Computed properties of Ti2PtCuIn2 (P-6m2)

This crystal was derived from Ti2PtPdIn2 (P-6m2) by replacing Pd by Cu.

Method
The geometry is from r2SCAN (our DFT code, 500 eV cutoff) under symmetry constraints. Values from the hybrid HSE06 (our DFT code) follow a separate relaxation.

Computing times, on virtual CPUs of a shared AMD EPYC server
Method | k-points | One run
r2SCAN (our DFT code) | 9×9×7 | 56 s on 1 CPU
rSCAN (VASP) | 9×9×7 | not given
HSE06 (our DFT code) | 7×7×6 | 89 s on 4 CPUs
One run is the wall time to compute the 6-atom cell from scratch, at fixed geometry with those k-points, plus any analysis of its bands, orbitals and charges, which differs between methods.

The plasma energy is the unscreened one, from the bands' slopes on the Fermi surface, which was sampled on a fine grid of its own, and not on the k-mesh. It is not the plasmon's energy, which is shifted by transitions between bands. Among metals that have been measured, Drude fits to optical data mostly come within 10% of such values for simple and noble metals. They are up to about 40% lower for transition metals and their compounds, and lower still for strongly correlated ones. The mean over directions is a root mean square, and can be far from the value in any one direction: here the values in the basal plane and along c differ by a factor of up to 2.2. Spin-orbit coupling can matter with Pt: in tests on metals with 5d elements, it lowered the plasma energy by 5% typically and 17% at most. The resistivity is only the part that phonons cause in a perfect, ordered crystal, by the Boltzmann equation with harmonic phonons and no thermal expansion. In tests, half of 74 compounds measured 1.1 to 2 times r2SCAN's value, or 1.2 to 2.1 times PBEsol's, in part from their defects. A quarter measured more, carbides often several times as much, and a few about a third less than was computed. Spin-orbit coupling is left out, and can matter with Pt: in tests with Ta, W, Re, Ir and Pt, leaving it out put the resistivity 4 to 36% low. With a mean free path under about 3 nm a real metal's resistivity begins to saturate. That is left out, and may be why PBEsol puts titanium's and vanadium's about 25% high. Vanadium's is 60% high in r2SCAN, which makes its coupling too strong. The mean over directions is the inverse of the mean conductivity, and is near a polycrystal's value. HSE06 tends to make a metal's bands too wide and its moments too large, so a GGA is often nearer to measurement.

Structure
The crystal is hexagonal, P-6m2 (No. 187), with a = 4.562 Å, c = 5.657 Å. Its sites are Ti 2g (0, 0, 0.252); Cu 1c (1/3, 2/3, 0); In 1d (1/3, 2/3, 1/2), 1e (2/3, 1/3, 0); Pt 1f (2/3, 1/3, 1/2).

Stability
At 0 K, r2SCAN finds no imaginary vibration in a supercell of 108 atoms, though the machine-learned potential MACE-MPA-0 finds a vibration that is very soft or unstable.

Properties
Method | Formation energy (eV/atom) | Volume per atom (Å³) | Resistivity from phonons at 300 K (mean over directions), in μΩ cm | Drude plasma energy (mean over directions), in eV
r2SCAN | −0.391 | 16.99 | 43.7 | 4.28
HSE06 | −0.395 | 16.99 | n/a | n/a

It has no band gap in r2SCAN, and the states at the Fermi level are mainly Ti d. It has none in HSE06 either. BEEF-vdW in the program VASP disagrees on the formation energy, giving −0.267 eV/atom.